Relaxed structures: GeSi3O8

Hydrostatic pressure was applied to GeSi3O8. The atoms and the lattice relaxed at each pressure.

GeSi3O8 (P3), unstable to distortion according to a learned potential, relaxed in r2SCAN+D3(BJ) (VASP):
{"group": "P3", "cell": {"a": 5.024, "c": 8.739}, "sites": [["Ge", "1b", "1/3", "2/3", 0.4392], ["O", "1b", "1/3", "2/3", 0.2414], ["O", "1c", "2/3", "1/3", 0.7517], ["O", "3d", 0.0002, 0.4108, 0.9962], ["O", "3d", 0.3804, 0.3649, 0.5058], ["Si", "1b", "1/3", "2/3", 0.0583], ["Si", "1c", "2/3", "1/3", 0.5686], ["Si", "1c", "2/3", "1/3", 0.935]]}

GeSi3O8 (P3), at 1.5 GPa, relaxed in r2SCAN (VASP):
{"group": "P3", "cell": {"a": 4.972, "c": 8.712}, "sites": [["Ge", "1b", "1/3", "2/3", 0.4387], ["O", "1b", "1/3", "2/3", 0.2423], ["O", "1c", "2/3", "1/3", 0.7516], ["O", "3d", 0.0002, 0.401, 0.9966], ["O", "3d", 0.376, 0.3619, 0.5051], ["Si", "1b", "1/3", "2/3", 0.0589], ["Si", "1c", "2/3", "1/3", 0.5682], ["Si", "1c", "2/3", "1/3", 0.9351]]}

GeSi3O8 (P3), at 1.5 GPa, relaxed in PBEsol (Quantum ESPRESSO):
{"group": "P3", "cell": {"a": 4.969, "c": 8.741}, "sites": [["Ge", "1b", "1/3", "2/3", 0.439], ["O", "1b", "1/3", "2/3", 0.2425], ["O", "1c", "2/3", "1/3", 0.7515], ["O", "3d", 0.0002, 0.3957, 0.9967], ["O", "3d", 0.3716, 0.3575, 0.5049], ["Si", "1b", "1/3", "2/3", 0.0591], ["Si", "1c", "2/3", "1/3", 0.5679], ["Si", "1c", "2/3", "1/3", 0.9353]]}

GeSi3O8 (P3), at 1.5 GPa, relaxed in r2SCAN+D3(BJ) (VASP):
{"group": "P3", "cell": {"a": 4.939, "c": 8.726}, "sites": [["Ge", "1b", "1/3", "2/3", 0.4388], ["O", "1b", "1/3", "2/3", 0.2412], ["O", "1c", "2/3", "1/3", 0.7518], ["O", "3d", 0.0002, 0.3953, 0.9962], ["O", "3d", 0.3693, 0.3532, 0.5058], ["Si", "1b", "1/3", "2/3", 0.0584], ["Si", "1c", "2/3", "1/3", 0.569], ["Si", "1c", "2/3", "1/3", 0.9349]]}

GeSi3O8 (P3), at 3 GPa, relaxed in r2SCAN (VASP):
{"group": "P3", "cell": {"a": 4.898, "c": 8.698}, "sites": [["Ge", "1b", "1/3", "2/3", 0.4384], ["O", "1b", "1/3", "2/3", 0.2422], ["O", "1c", "2/3", "1/3", 0.7516], ["O", "3d", 0.0002, 0.3883, 0.9966], ["O", "3d", 0.3663, 0.3519, 0.5051], ["Si", "1b", "1/3", "2/3", 0.0591], ["Si", "1c", "2/3", "1/3", 0.5685], ["Si", "1c", "2/3", "1/3", 0.935]]}

GeSi3O8 (P3), at 3 GPa, relaxed in PBEsol (Quantum ESPRESSO):
{"group": "P3", "cell": {"a": 4.892, "c": 8.726}, "sites": [["Ge", "1b", "1/3", "2/3", 0.4386], ["O", "1b", "1/3", "2/3", 0.2424], ["O", "1c", "2/3", "1/3", 0.7516], ["O", "3d", 0.0002, 0.3826, 0.9967], ["O", "3d", 0.3616, 0.3471, 0.5049], ["Si", "1b", "1/3", "2/3", 0.0592], ["Si", "1c", "2/3", "1/3", 0.5681], ["Si", "1c", "2/3", "1/3", 0.9353]]}

GeSi3O8 (P3), at 3 GPa, relaxed in r2SCAN+D3(BJ) (VASP):
{"group": "P3", "cell": {"a": 4.871, "c": 8.711}, "sites": [["Ge", "1b", "1/3", "2/3", 0.4385], ["O", "1b", "1/3", "2/3", 0.2411], ["O", "1c", "2/3", "1/3", 0.7519], ["O", "3d", 0.0002, 0.384, 0.9962], ["O", "3d", 0.3608, 0.3443, 0.5058], ["Si", "1b", "1/3", "2/3", 0.0585], ["Si", "1c", "2/3", "1/3", 0.5693], ["Si", "1c", "2/3", "1/3", 0.9348]]}

GeSi3O8 (P3), at 6 GPa, relaxed in r2SCAN (VASP):
{"group": "P3", "cell": {"a": 4.788, "c": 8.668}, "sites": [["Ge", "1b", "1/3", "2/3", 0.4379], ["O", "1b", "1/3", "2/3", 0.242], ["O", "1c", "2/3", "1/3", 0.7518], ["O", "3d", 0.0002, 0.3713, 0.9966], ["O", "3d", 0.3531, 0.3381, 0.5052], ["Si", "1b", "1/3", "2/3", 0.0591], ["Si", "1c", "2/3", "1/3", 0.5689], ["Si", "1c", "2/3", "1/3", 0.9349]]}

GeSi3O8 (P3), at 6 GPa, relaxed in PBEsol (Quantum ESPRESSO):
{"group": "P3", "cell": {"a": 4.778, "c": 8.692}, "sites": [["Ge", "1b", "1/3", "2/3", 0.4382], ["O", "1b", "1/3", "2/3", 0.2423], ["O", "1c", "2/3", "1/3", 0.7518], ["O", "3d", 0.0002, 0.3654, 0.9967], ["O", "3d", 0.3482, 0.3331, 0.5049], ["Si", "1b", "1/3", "2/3", 0.0592], ["Si", "1c", "2/3", "1/3", 0.5685], ["Si", "1c", "2/3", "1/3", 0.9353]]}

GeSi3O8 (P3), at 6 GPa, relaxed in r2SCAN+D3(BJ) (VASP):
{"group": "P3", "cell": {"a": 4.77, "c": 8.679}, "sites": [["Ge", "1b", "1/3", "2/3", 0.4381], ["O", "1b", "1/3", "2/3", 0.2409], ["O", "1c", "2/3", "1/3", 0.7521], ["O", "3d", 0.0002, 0.3686, 0.9962], ["O", "3d", 0.349, 0.3318, 0.5058], ["Si", "1b", "1/3", "2/3", 0.0586], ["Si", "1c", "2/3", "1/3", 0.5696], ["Si", "1c", "2/3", "1/3", 0.9348]]}
